Relaxed structures: MgYPdAg

Films of MgYPdAg with (110) faces were cut to different thicknesses. Each has the bulk's composition, and bare surfaces. The in-plane lattice was held at the bulk's, and all atoms relaxed.

MgYPdAg (F-43m), relaxed in PBEsol:
{"group": "F-43m", "cell": {"a": 6.779}, "sites": [["Ag", "4d", 0.25, 0.25, 0.75], ["Mg", "4b", 0, 0, 0.5], ["Pd", "4c", 0.25, 0.25, 0.25], ["Y", "4a", 0, 0, 0]]}

MgYPdAg (F-43m), relaxed in r2SCAN+D3(BJ):
{"group": "F-43m", "cell": {"a": 6.791}, "sites": [["Ag", "4d", 0.25, 0.25, 0.75], ["Mg", "4b", 0, 0, 0.5], ["Pd", "4c", 0.25, 0.25, 0.25], ["Y", "4a", 0, 0, 0]]}

The (110) surface of MgYPdAg (F-43m), 7.2 Å film, relaxed in r2SCAN:
12
Lattice="6.8418 0 0 0 4.8379 0 0 0 17.7938" pbc="T T F"
Ag 1.447 0 6.251
Y 3.394 2.419 6.447
Mg 6.762 2.419 6.55
Pd 5.25 0 6.755
Y 0.181 0 8.897
Mg 3.518 0 8.897
Pd 2.004 2.419 8.897
Ag 5.065 2.419 8.897
Pd 5.25 0 11.039
Mg 6.762 2.419 11.244
Y 3.394 2.419 11.347
Ag 1.447 0 11.543

The (110) surface of MgYPdAg (F-43m), 7.2 Å film, relaxed in PBEsol:
12
Lattice="6.7789 0 0 0 4.7934 0 0 0 17.7938" pbc="T T F"
Ag 1.507 0 6.368
Y 3.387 2.397 6.454
Mg 6.724 2.397 6.58
Pd 5.173 0 6.757
Y 0.118 0 8.897
Mg 3.43 0 8.897
Pd 1.945 2.397 8.897
Ag 4.986 2.397 8.897
Pd 5.173 0 11.037
Mg 6.724 2.397 11.213
Y 3.387 2.397 11.34
Ag 1.507 0 11.426

The (110) surface of MgYPdAg (F-43m), 7.2 Å film, relaxed in r2SCAN+D3(BJ):
12
Lattice="6.7912 0 0 0 4.8021 0 0 0 17.7938" pbc="T T F"
Ag 1.438 0 6.259
Y 3.373 2.401 6.437
Mg 6.715 2.401 6.549
Pd 5.209 0 6.751
Y 0.179 0 8.897
Mg 3.488 0 8.897
Pd 1.983 2.401 8.897
Ag 5.023 2.401 8.897
Pd 5.209 0 11.042
Mg 6.715 2.401 11.245
Y 3.373 2.401 11.356
Ag 1.438 0 11.535

The (110) surface of MgYPdAg (F-43m), 12.0 Å film, relaxed in r2SCAN:
20
Lattice="6.8418 0 0 0 4.8379 0 0 0 22.5875" pbc="T T F"
Y 3.443 2.419 6.382
Ag 1.548 0 6.457
Mg 6.806 2.419 6.558
Pd 5.21 0 6.728
Mg 3.425 0 8.808
Pd 1.828 2.419 8.765
Ag 5.058 2.419 8.833
Y 0.029 0 8.948
Ag 1.784 0 11.294
Pd 5.114 0 11.294
Y 3.418 2.419 11.294
Mg 6.829 2.419 11.294
Y 0.029 0 13.64
Mg 3.425 0 13.779
Pd 1.828 2.419 13.822
Ag 5.058 2.419 13.754
Pd 5.21 0 15.859
Mg 6.806 2.419 16.03
Ag 1.548 0 16.13
Y 3.443 2.419 16.205

The (110) surface of MgYPdAg (F-43m), 12.0 Å film, relaxed in PBEsol:
20
Lattice="6.7789 0 0 0 4.7934 0 0 0 22.5875" pbc="T T F"
Y 3.421 2.397 6.412
Ag 1.566 0 6.536
Mg 6.75 2.397 6.592
Pd 5.15 0 6.763
Mg 3.387 0 8.844
Pd 1.807 2.397 8.777
Ag 5.005 2.397 8.85
Y 0.021 0 8.97
Ag 1.76 0 11.294
Pd 5.058 0 11.294
Y 3.382 2.397 11.294
Mg 6.767 2.397 11.294
Y 0.021 0 13.617
Mg 3.387 0 13.744
Ag 5.005 2.397 13.738
Pd 1.807 2.397 13.811
Pd 5.15 0 15.824
Mg 6.75 2.397 15.996
Ag 1.566 0 16.051
Y 3.421 2.397 16.176

The (110) surface of MgYPdAg (F-43m), 12.0 Å film, relaxed in r2SCAN+D3(BJ):
20
Lattice="6.7912 0 0 0 4.8021 0 0 0 22.5875" pbc="T T F"
Y 3.42 2.401 6.383
Ag 1.536 0 6.475
Mg 6.757 2.401 6.569
Pd 5.174 0 6.737
Mg 3.399 0 8.82
Pd 1.812 2.401 8.784
Ag 5.018 2.401 8.844
Y 0.03 0 8.959
Ag 1.766 0 11.294
Pd 5.079 0 11.294
Y 3.393 2.401 11.294
Mg 6.78 2.401 11.294
Y 0.03 0 13.629
Ag 5.018 2.401 13.743
Mg 3.399 0 13.767
Pd 1.812 2.401 13.804
Pd 5.174 0 15.851
Mg 6.757 2.401 16.018
Ag 1.536 0 16.113
Y 3.42 2.401 16.205

The (110) surface of MgYPdAg (F-43m), 16.8 Å film, relaxed in r2SCAN:
28
Lattice="6.8418 0 0 0 4.8379 0 0 0 27.3813" pbc="T T F"
Y 3.536 2.419 6.295
Ag 1.616 0 6.447
Mg 0.025 2.419 6.509
Pd 5.292 0 6.693
Pd 1.895 2.419 8.578
Mg 3.467 0 8.753
Ag 5.106 2.419 8.801
Y 0.088 0 8.94
Pd 5.063 0 11.238
Y 3.334 2.419 11.18
Mg 6.746 2.419 11.322
Ag 1.672 0 11.418
Mg 3.36 0 13.691
Y 6.708 0 13.691
Pd 1.672 2.419 13.691
Ag 4.943 2.419 13.691
Ag 1.672 0 15.963
Pd 5.063 0 16.143
Mg 6.746 2.419 16.06
Y 3.334 2.419 16.202
Y 0.088 0 18.441
Mg 3.467 0 18.628
Ag 5.106 2.419 18.58
Pd 1.895 2.419 18.804
Pd 5.292 0 20.689
Ag 1.616 0 20.934
Mg 0.025 2.419 20.873
Y 3.536 2.419 21.086

The (110) surface of MgYPdAg (F-43m), 16.8 Å film, relaxed in PBEsol:
28
Lattice="6.7789 0 0 0 4.7934 0 0 0 27.3813" pbc="T T F"
Y 3.47 2.397 6.373
Ag 1.597 0 6.539
Mg 0.002 2.397 6.566
Pd 5.199 0 6.757
Pd 1.845 2.397 8.674
Mg 3.408 0 8.829
Ag 5.038 2.397 8.831
Y 0.056 0 8.98
Y 3.339 2.397 11.224
Pd 5.04 0 11.286
Mg 6.725 2.397 11.324
Ag 1.686 0 11.4
Mg 3.358 0 13.691
Y 6.7 0 13.691
Pd 1.689 2.397 13.691
Ag 4.959 2.397 13.691
Ag 1.686 0 15.981
Pd 5.04 0 16.095
Mg 6.725 2.397 16.057
Y 3.339 2.397 16.157
Y 0.056 0 18.401
Mg 3.408 0 18.553
Ag 5.038 2.397 18.551
Pd 1.845 2.397 18.707
Pd 5.199 0 20.624
Ag 1.597 0 20.843
Mg 0.002 2.397 20.815
Y 3.47 2.397 21.008

The (110) surface of MgYPdAg (F-43m), 16.8 Å film, relaxed in r2SCAN+D3(BJ):
28
Lattice="6.7912 0 0 0 4.8021 0 0 0 27.3813" pbc="T T F"
Y 3.517 2.401 6.308
Ag 1.606 0 6.483
Mg 0.029 2.401 6.537
Pd 5.262 0 6.719
Pd 1.885 2.401 8.609
Mg 3.442 0 8.778
Ag 5.064 2.401 8.826
Y 0.092 0 8.972
Y 3.305 2.401 11.192
Pd 5.023 0 11.253
Mg 6.693 2.401 11.335
Ag 1.654 0 11.435
Mg 3.331 0 13.691
Y 6.65 0 13.691
Pd 1.657 2.401 13.691
Ag 4.899 2.401 13.691
Ag 1.654 0 15.946
Mg 6.693 2.401 16.046
Pd 5.023 0 16.128
Y 3.305 2.401 16.189
Y 0.092 0 18.409
Mg 3.442 0 18.604
Ag 5.064 2.401 18.556
Pd 1.885 2.401 18.772
Pd 5.262 0 20.663
Mg 0.029 2.401 20.844
Ag 1.606 0 20.899
Y 3.517 2.401 21.073

The (110) surface of MgYPdAg (F-43m), 21.6 Å film, relaxed in r2SCAN:
36
Lattice="6.8418 0 0 0 4.8379 0 0 0 32.175" pbc="T T F"
Y 3.51 2.419 6.298
Ag 1.603 0 6.453
Mg 0.011 2.419 6.504
Pd 5.267 0 6.693
Pd 1.864 2.419 8.617
Mg 3.454 0 8.759
Ag 5.104 2.419 8.767
Y 0.068 0 8.934
Y 3.392 2.419 11.181
Pd 5.107 0 11.272
Mg 6.806 2.419 11.285
Ag 1.727 0 11.369
Pd 1.698 2.419 13.625
Mg 3.392 0 13.682
Y 6.79 0 13.693
Ag 5.05 2.419 13.652
Ag 1.671 0 16.088
Pd 5.067 0 16.088
Y 3.364 2.419 16.088
Mg 6.787 2.419 16.088
Mg 3.392 0 18.493
Y 6.79 0 18.482
Pd 1.698 2.419 18.55
Ag 5.05 2.419 18.523
Ag 1.727 0 20.806
Pd 5.107 0 20.903
Mg 6.806 2.419 20.89
Y 3.392 2.419 20.994
Y 0.068 0 23.241
Mg 3.454 0 23.416
Ag 5.104 2.419 23.408
Pd 1.864 2.419 23.558
Pd 5.267 0 25.482
Ag 1.603 0 25.722
Mg 0.011 2.419 25.671
Y 3.51 2.419 25.877

The (110) surface of MgYPdAg (F-43m), 21.6 Å film, relaxed in PBEsol:
36
Lattice="6.7789 0 0 0 4.7934 0 0 0 32.175" pbc="T T F"
Y 3.466 2.397 6.375
Ag 1.6 0 6.562
Mg 0.001 2.397 6.575
Pd 5.19 0 6.772
Pd 1.832 2.397 8.691
Mg 3.406 0 8.844
Ag 5.041 2.397 8.819
Y 0.049 0 8.995
Y 3.366 2.397 11.229
Pd 5.061 0 11.326
Mg 6.751 2.397 11.313
Ag 1.712 0 11.397
Mg 3.37 0 13.704
Y 6.742 0 13.712
Pd 1.694 2.397 13.655
Ag 5.019 2.397 13.666
Ag 1.67 0 16.088
Pd 5.043 0 16.088
Y 3.353 2.397 16.088
Mg 6.745 2.397 16.088
Mg 3.37 0 18.471
Y 6.742 0 18.463
Pd 1.694 2.397 18.52
Ag 5.019 2.397 18.509
Ag 1.712 0 20.778
Pd 5.061 0 20.849
Y 3.366 2.397 20.946
Mg 6.751 2.397 20.862
Y 0.049 0 23.18
Mg 3.406 0 23.331
Ag 5.041 2.397 23.356
Pd 1.832 2.397 23.484
Pd 5.19 0 25.403
Ag 1.6 0 25.613
Mg 0.001 2.397 25.6
Y 3.466 2.397 25.8

The (110) surface of MgYPdAg (F-43m), 21.6 Å film, relaxed in r2SCAN+D3(BJ):
36
Lattice="6.7912 0 0 0 4.8021 0 0 0 32.175" pbc="T T F"
Y 3.49 2.401 6.329
Ag 1.598 0 6.508
Mg 0.015 2.401 6.548
Pd 5.23 0 6.737
Pd 1.85 2.401 8.666
Mg 3.429 0 8.808
Ag 5.063 2.401 8.81
Y 0.07 0 8.98
Y 3.365 2.401 11.211
Pd 5.068 0 11.304
Mg 6.754 2.401 11.311
Ag 1.71 0 11.4
Pd 1.684 2.401 13.646
Mg 3.364 0 13.698
Y 6.737 0 13.71
Ag 5.01 2.401 13.665
Ag 1.657 0 16.088
Pd 5.029 0 16.088
Y 3.339 2.401 16.088
Mg 6.736 2.401 16.088
Mg 3.364 0 18.477
Y 6.737 0 18.465
Pd 1.684 2.401 18.529
Ag 5.01 2.401 18.51
Ag 1.71 0 20.775
Pd 5.068 0 20.871
Mg 6.754 2.401 20.864
Y 3.365 2.401 20.964
Y 0.07 0 23.195
Mg 3.429 0 23.367
Ag 5.063 2.401 23.365
Pd 1.85 2.401 23.509
Pd 5.23 0 25.438
Mg 0.015 2.401 25.627
Ag 1.598 0 25.667
Y 3.49 2.401 25.846
